Crystal record: Ba2Pt2Zn (R-3m)

Ba2Pt2Zn was built from Ba2Rh2Zn (R-3m) by replacing Rh by Pt.

Method
The geometry is from r2SCAN (our DFT code, 500 eV cutoff) under symmetry constraints. Values from PBEsol (our DFT code), the machine-learned potential SevenNet-0 and r2SCAN+rVV10 (our DFT code) follow a separate relaxation.

Computing times, on virtual CPUs of a shared Intel Xeon server
Method | k-points | One run
r2SCAN (our DFT code) | 9×9×9 | 4.1 min on 1 CPU
PBEsol (our DFT code) | 9×9×9 | 4.1 min on 1 CPU
rMS-RPBEl (VASP) | 9×9×9 | not given
r2SCAN+rVV10 (our DFT code) | 9×9×9 | 3 min on 1 CPU
HSE06 (our DFT code) | 9×9×9 | 2.6 min on 16 CPUs
HSEsol (our DFT code) | 9×9×9 | 1.7 min on 16 CPUs
SevenNet-0 | n/a | under 1 s on 1 CPU
One run is the wall time to compute the 5-atom cell from scratch, at fixed geometry with those k-points, plus any analysis of its bands, orbitals and charges, which differs between methods.

Structure
The crystal is trigonal, R-3m (No. 166, hexagonal axes), with a = 4.428 Å, c = 29.992 Å. Its sites are Zn 3a (0, 0, 0); Pt 6c (0, 0, 0.3113); Ba 6c (0, 0, 0.4190).

Properties
Formation energy (eV/atom): r2SCAN gives −0.679, PBEsol gives −0.578, SevenNet-0 gives −0.773, r2SCAN+rVV10 gives −0.634
Volume per atom (Å³): r2SCAN gives 33.95, PBEsol gives 32.82, SevenNet-0 gives 36.49, r2SCAN+rVV10 gives 32.95
Highest TO phonon at Γ (cm⁻¹): r2SCAN gives 184, PBEsol gives 195, SevenNet-0 gives 180

It has no band gap in r2SCAN. It has none in HSE06 or HSEsol either.

Stability
At 0 K, r2SCAN finds no imaginary vibration at the zone centre, though PBEsol finds almost no stiffness against one strain.